Relaxed structures: Ta2O5

The outermost plane of O on both faces of a (010) film of Ta2O5 was replaced by S or Se. The film has 14 atoms in its cell. They relaxed, at the in-plane lattice that an earlier step gave it.

A (010) film of Ta2O5, about 13 Å thick, with S for the outermost O, relaxed in PBEsol (VASP):
14
Lattice="3.867 0 0 0 3.8451 0 0 0 24.0054" pbc="T T F"
S 1.633 1.923 5.525
S 3.197 0 5.652
Ta 3.697 1.923 6.841
O 0.003 1.923 8.73
O 1.942 1.923 10.635
Ta 0.018 1.923 10.659
O 0.005 0 11.179
O 3.862 1.923 12.827
Ta 3.849 0 13.346
O 1.925 0 13.37
O 3.864 0 15.275
Ta 0.17 0 17.165
S 0.67 1.923 18.353
S 2.234 0 18.481
